Relaxed structures: Ge

The crystal structure of Ge was changed from diamond to lonsdaleite or P63/mmc. The composition was held, and the atoms and the lattice relaxed within each structure's symmetry.

Ge (Fd-3m), relaxed in LDA (VASP):
{"group": "Fd-3m", "origin": 2, "cell": {"a": 5.657}, "sites": [["Ge", "8a", 0.125, 0.125, 0.125]]}

Ge (Fd-3m), relaxed in r2SCAN+D3(BJ) (GPAW):
{"group": "Fd-3m", "origin": 2, "cell": {"a": 5.658}, "sites": [["Ge", "8a", 0.125, 0.125, 0.125]]}

Ge (Fd-3m), relaxed in r2SCAN-L (VASP):
{"group": "Fd-3m", "origin": 2, "cell": {"a": 5.714}, "sites": [["Ge", "8a", 0.125, 0.125, 0.125]]}

Ge (P63/mmc), started as lonsdaleite, relaxed in r2SCAN+D3(BJ) (GPAW):
{"group": "P6_3/mmc", "cell": {"a": 3.984, "c": 6.577}, "sites": [["Ge", "4f", "1/3", "2/3", 0.0629]]}

Ge (P63/mmc), started as lonsdaleite, relaxed in r2SCAN-L (VASP):
{"group": "P6_3/mmc", "cell": {"a": 4.031, "c": 6.672}, "sites": [["Ge", "4f", "1/3", "2/3", 0.0632]]}
